Relaxed structures: PtAuSn2

Films of PtAuSn2 with (11-20) faces were cut to different thicknesses. Each has the bulk's composition, and bare surfaces. The in-plane lattice was held at the bulk's, and all atoms relaxed.

The (11-20) surface of PtAuSn2 (P-3m1), 4.3 Å film, relaxed in PBE:
8
Lattice="5.5792 0 0 0 7.4279 0 0 0 15.1389" pbc="T T F"
Sn 4.328 1.857 6.086
Sn 1.251 5.571 6.086
Pt 0 0 7.569
Au 2.79 0 7.569
Pt 0 3.714 7.57
Au 2.79 3.714 7.57
Sn 1.251 1.857 9.053
Sn 4.328 5.571 9.053

The (11-20) surface of PtAuSn2 (P-3m1), 6.4 Å film, relaxed in PBE:
12
Lattice="5.5792 0 0 0 7.4279 0 0 0 17.2778" pbc="T T F"
Sn 4.316 1.295 6.48
Sn 1.263 6.133 6.48
Pt 0 3.714 6.71
Au 2.79 3.714 6.663
Pt 0 0 8.639
Au 2.79 0 8.639
Sn 1.275 2.376 8.639
Sn 4.304 5.052 8.639
Pt 0 3.714 10.567
Au 2.79 3.714 10.615
Sn 4.316 1.295 10.798
Sn 1.263 6.133 10.798

The (11-20) surface of PtAuSn2 (P-3m1), 8.6 Å film, relaxed in PBE:
16
Lattice="5.5792 0 0 0 7.4279 0 0 0 19.4167" pbc="T T F"
Sn 4.373 1.317 6.356
Sn 1.206 6.111 6.356
Pt 0 3.714 6.75
Au 2.79 3.714 6.684
Au 2.79 0 8.391
Pt 0 0 8.518
Sn 1.291 2.451 8.733
Sn 4.289 4.977 8.733
Sn 4.289 1.263 10.684
Sn 1.291 6.165 10.684
Pt 0 3.714 10.898
Au 2.79 3.714 11.026
Pt 0 0 12.667
Au 2.79 0 12.733
Sn 1.206 2.397 13.06
Sn 4.373 5.031 13.06
